Ga5PN2Sb2 (R3m)

Ga5PN2Sb2 was modelled from Ga5PAs2Sb2 (R3m; itself made from GaAs by substitution) by replacing As by N.

r2SCAN: meta-GGA DFT (our DFT code), gave the structure
PBEsol: plane-wave DFT (our DFT code), relaxed for itself
PET-OMAD-S: machine-learned potential, relaxed for itself

Computing times, on virtual CPUs of a shared AMD EPYC server
Method | k-points | One run
r2SCAN (our DFT code) | 10×10×10 | 3.8 min on 1 CPU
r2SCAN (VASP) | 10×10×10 | not given
PBEsol (our DFT code) | 10×10×10 | 2.3 min on 1 CPU
r2SCAN+D4 (our DFT code) | 10×10×10 | 80 s on 2 CPUs
HSE12s+SOC (our DFT code) | 6×6×6 | 3 min on 16 CPUs
HSE06 (our DFT code) | 10×10×10 | 1.8 min on 16 CPUs
PET-OMAD-S | n/a | under 1 s on 1 CPU
One run is the wall time to compute the 10-atom cell from scratch, at fixed geometry with those k-points, plus any analysis of its bands, orbitals and charges, which differs between methods.

The formation energy's elemental references include orthorhombic P. The density of states is a broadened average over interpolated bands, and can be 20% or more from the value at the Fermi level itself.

The crystal is trigonal, R3m (No. 160, hexagonal axes), with a = 3.768 Å, c = 47.882 Å. Its sites are P 3a (0, 0, 0.0444); Ga 3a (0, 0, 0.9945), 3a (0, 0, 0.3945), 3a (0, 0, 0.8104), 3a (0, 0, 0.1935), 3a (0, 0, 0.6111); N 3a (0, 0, 0.8506), 3a (0, 0, 0.6512); Sb 3a (0, 0, 0.4498), 3a (0, 0, 0.2499).

At 0 K, PET-OMAD-S finds no imaginary vibration in a supercell of 40 atoms. In r2SCAN it is unstable against its elements.

Property | Method and value
Formation energy (eV/atom) | r2SCAN gives 0.031, PBEsol gives 0.065, PET-OMAD-S gives 0.040
Volume per atom (Å³) | r2SCAN gives 19.63, PBEsol gives 19.31, PET-OMAD-S gives 19.26
Bulk modulus (GPa) | PET-OMAD-S gives 72
Density of states at E_F (states/eV per atom) | r2SCAN gives 0.19, PBEsol gives 0.29

It has no band gap in r2SCAN. It has none in HSE06 either.